Magnetic moments of LaCo2As4 (Fddd)

The starting structure is that of SrNi2P4 (Fddd), with Ni replaced by Co, Sr replaced by La, and P replaced by As.

VASP relaxed the atoms and the lattice in PBE, with PBE PAW potentials (Co, As, La), a 520 eV cutoff, Gaussian smearing of 0.1 eV and 6×6×6 k-points along the computed cell's own vectors. The spins are collinear and spin–orbit coupling is left out, so no moment has an orbital part. An atom's moment is the part within a sphere round it, so the atoms' moments needn't add up to the cell's. In a test, such moments on V to Ni lay typically 0.2 to 0.4 μB from measured ordered moments. In a test, a search of spin orders like the one below ended with antiparallel spins for three in four known antiferromagnets, and with parallel ones for seven in eight ferromagnets.

Computing times, on virtual CPUs of a shared Intel Xeon server
Method | k-points | Work | Runs | Total CPU time
PBE (VASP) | 6×6×6 | 1 cell of 14 atoms, relaxed | 6 | 6.6 h
A total includes any relaxation, mostly from another method's geometry, and further runs for band edges, spin states, other properties or references, whose cells and meshes can differ.

The PBE formation energy is against the pure elements, each relaxed by the same method, and has no fitted corrections. In a test on known compounds, such values lay typically 0.05 eV per atom from measured enthalpies, and over 0.18 in one case of ten. It doesn't show whether the crystal is stable against other compounds.

The crystal is orthorhombic, Fddd (No. 70, origin choice 1), with a = 5.601 Å, b = 9.513 Å, c = 21.076 Å. These and the sites are of the conventional cell, and the computed one has 14 atoms.

Element | Site | Position | Spin moment in PBE (μB)
Co | 16g | 0, 0, 0.3733 | 0.51
As | 32h | 0.0549, 0.3176, 0.0586 | 0.00
La | 8a | 0, 0, 0 | 0.05

Property | Method and value
Net spin moment of the 14-atom cell | PBE gives 2.28 μB
Formation energy | PBE gives −0.441 eV/atom
Volume | PBE gives 20.05 Å³ per atom

In PBE the state given has parallel spins, and no gap or one of under 0.1 eV. Its spins started with sizes of 2.5 μB on Co. The crystal was first relaxed from a start with parallel spins, and two other patterns of signs were then tried at that geometry. The first state is the one given. The nearest other had antiparallel spins that cancel, and lay 3 meV per atom of Co above it. So small a difference leaves the true order open. The relaxation kept the symmetry of the atoms and their starting spins. Any distortions of under 0.02 Å were then averaged out.